Relaxed structures: Sn2SSeTe2

In Sn2SSeTe2, every Sn atom was replaced by Ge, Hf or Pb. Each began in the structure of Sn2SSeTe2, and the atoms and the lattice relaxed within its symmetry.

Pb2SSeTe2 (C2/m), held on the lattice of Sn2SSeTe2, relaxed in PBE (VASP):
{"group": "C2/m", "cell": {"a": 14.004, "b": 7.558, "c": 8.547, "beta": 126.43}, "sites": [["Pb", "2a", 0, 0, 0], ["Pb", "2c", 0, 0, 0.5], ["Pb", "4f", 0.25, 0.25, 0.5], ["S", "4i", 0.248, 0, 0.7263], ["Se", "4i", 0.2399, 0.5, 0.7397], ["Te", "8j", 0.0321, 0.3056, 0.7815]]}
